Relaxed structures: NiIn4

Biaxial strain was applied to NiIn4 in the (001) plane. Positive strain is tensile. The atoms and the rest of the lattice relaxed, so that the only stress is the imposed one.

NiIn4 (Ccce), -1% biaxial strain in the (001) plane, relaxed in PBE (VASP):
{"group": "Ccce", "origin": 2, "cell": {"a": 6.199, "b": 12.075, "c": 6.203}, "sites": [["In", "16i", 0.2095, 0.123, 0.0425], ["Ni", "4b", 0, 0.25, 0.75]]}

NiIn4 (Ccce), +1% biaxial strain in the (001) plane, relaxed in PBE (VASP):
{"group": "Ccce", "origin": 2, "cell": {"a": 6.324, "b": 12.319, "c": 6.189}, "sites": [["In", "16i", 0.2299, 0.1229, 0.0211], ["Ni", "4b", 0, 0.25, 0.75]]}

NiIn4 (Ccce), +2% biaxial strain in the (001) plane, relaxed in PBE (VASP):
{"group": "Fmmm", "cell": {"a": 6.182, "b": 6.387, "c": 12.441}, "sites": [["In", "16j", 0.25, 0.25, 0.127], ["Ni", "4b", 0, 0, 0.5]]}

NiIn4 (Ccce), +2% biaxial strain in the (001) plane, other dimensions held, relaxed in PBE (VASP):
{"group": "Ccce", "origin": 2, "cell": {"a": 6.387, "b": 12.441, "c": 6.187}, "sites": [["In", "16i", 0.2493, 0.123, 0.0007], ["Ni", "4b", 0, 0.25, 0.75]]}
